Trigonal Ta3MoC2 from first principles

Ta3MoC2 was built from Ta3WC2 (P3m1; itself made from Ta2C by substitution) by replacing W by Mo.

How was it computed?
We optimised the atoms and lattice with plane-wave PBEsol, keeping the symmetry. For comparison we relaxed it with the machine-learned potential PET-MAD-S 1.6.

Computing times, on virtual CPUs of a shared Intel Xeon (Granite Rapids) server
Method | k-points | One run
PBEsol | 15×15×4 | 73 s on 1 CPU
r2SCAN | 15×15×4 | 2.3 min on 1 CPU
PET-MAD-S 1.6 | n/a | under 1 s on 1 CPU
One run is the wall time to compute the 6-atom cell from scratch, at fixed geometry with those k-points, plus any analysis of its bands, orbitals and charges, which differs between methods.

The formation energy's elemental references include diamond-cubic C. The plasma energy is the unscreened one, from the bands' slopes on the Fermi surface, which was sampled on a fine grid of its own, and not on the k-mesh. It is not the plasmon's energy, which is shifted by transitions between bands. Among metals that have been measured, Drude fits to optical data mostly come within 10% of such values for simple and noble metals. They are up to about 40% lower for transition metals and their compounds, and lower still for strongly correlated ones. The mean over directions is a root mean square. Spin-orbit coupling can matter with Ta: in tests on metals with 5d elements, it lowered the plasma energy by 5% typically and 17% at most. The resistivity is only the part that phonons cause in a perfect, ordered crystal, by the Boltzmann equation with harmonic phonons and no thermal expansion. In tests, half of 39 compounds measured 1.2 to 2 times PBEsol's, in part from their defects. A third measured more, carbides often several times as much, and a few somewhat less. Spin-orbit coupling is left out, and can matter with Ta: in tests with Ta, W, Re, Ir and Pt, leaving it out put the resistivity 4 to 36% low. The mean over directions is the inverse of the mean conductivity, and is near a polycrystal's value.

Where are the atoms?
{"space_group": "P3m1 (No. 156)", "abc_angstrom": [3.085, 3.085, 9.656], "angles": [90, 90, 120], "sites": [["C", "1a", 0, 0, 0.997], ["C", "1a", 0, 0, 0.5061], ["Ta", "1b", 0.3333, 0.6667, 0.1257], ["Ta", "1c", 0.6667, 0.3333, 0.3785], ["Ta", "1c", 0.6667, 0.3333, 0.8683], ["Mo", "1b", 0.3333, 0.6667, 0.6244]]}

What does the calculation predict?
Property | Method and value
Formation energy (eV/atom) | PBEsol gives −0.547, PET-MAD-S 1.6 gives −0.571
Volume per atom (Å³) | PBEsol gives 13.26, PET-MAD-S 1.6 gives 13.46
Resistivity from phonons at 300 K (mean over directions), in μΩ cm | PBEsol gives 17.0
Drude plasma energy (mean over directions), in eV | PBEsol gives 4.18

It has no band gap in PBEsol, and the states at the Fermi level are mainly Ta d and Mo d.

What is known of its stability?
At 0 K, PBEsol finds no imaginary vibration in a supercell of 108 atoms.